Relaxed structures: TiSi

In TiSi, every Ti atom was replaced by Sc, Nb or Ta. Each began in the structure of TiSi, and the atoms and the lattice relaxed within its symmetry.

TiSi (Pnma), relaxed in TPSS (VASP):
{"group": "Pnma", "cell": {"a": 6.472, "b": 3.631, "c": 4.978}, "sites": [["Si", "4c", 0.0439, 0.25, 0.6453], ["Ti", "4c", 0.1761, 0.25, 0.1293]]}

ScSi (Pnma), relaxed in TPSS (VASP):
{"group": "Pnma", "cell": {"a": 7.355, "b": 3.656, "c": 5.321}, "sites": [["Sc", "4c", 0.1804, 0.25, 0.1188], ["Si", "4c", 0.0396, 0.25, 0.6376]]}

NbSi (Pnma), relaxed in TPSS (VASP):
{"group": "Pnma", "cell": {"a": 6.48, "b": 3.758, "c": 5.023}, "sites": [["Nb", "4c", 0.1775, 0.25, 0.1286], ["Si", "4c", 0.0434, 0.25, 0.6394]]}

TaSi (Pnma), relaxed in TPSS (VASP):
{"group": "Pnma", "cell": {"a": 6.384, "b": 3.827, "c": 4.962}, "sites": [["Si", "4c", 0.0429, 0.25, 0.6381], ["Ta", "4c", 0.1767, 0.25, 0.1288]]}

TaSi (Pnma), relaxed in r2SCAN-L (VASP):
{"group": "Pnma", "cell": {"a": 6.415, "b": 3.837, "c": 4.951}, "sites": [["Si", "4c", 0.043, 0.25, 0.6375], ["Ta", "4c", 0.1771, 0.25, 0.1281]]}

ScSi (Pnma), held on the lattice of TiSi, relaxed in r2SCAN (our DFT code):
{"group": "Pnma", "cell": {"a": 6.502, "b": 3.635, "c": 4.988}, "sites": [["Sc", "4c", 0.1756, 0.25, 0.1232], ["Si", "4c", 0.0409, 0.25, 0.6348]]}

ScSi (Pnma), held on the lattice of TiSi, relaxed in PBEsol (our DFT code):
{"group": "Pnma", "cell": {"a": 6.452, "b": 3.622, "c": 4.964}, "sites": [["Sc", "4c", 0.1754, 0.25, 0.1238], ["Si", "4c", 0.0415, 0.25, 0.6364]]}

ScSi (Pnma), held on the lattice of TiSi, relaxed in TPSS (VASP):
{"group": "Pnma", "cell": {"a": 6.472, "b": 3.631, "c": 4.978}, "sites": [["Sc", "4c", 0.1753, 0.25, 0.1237], ["Si", "4c", 0.0413, 0.25, 0.6355]]}

ScSi (Pnma), held on the lattice of TiSi, relaxed in r2SCAN-L (VASP):
{"group": "Pnma", "cell": {"a": 6.514, "b": 3.632, "c": 4.982}, "sites": [["Sc", "4c", 0.1759, 0.25, 0.1229], ["Si", "4c", 0.041, 0.25, 0.6352]]}
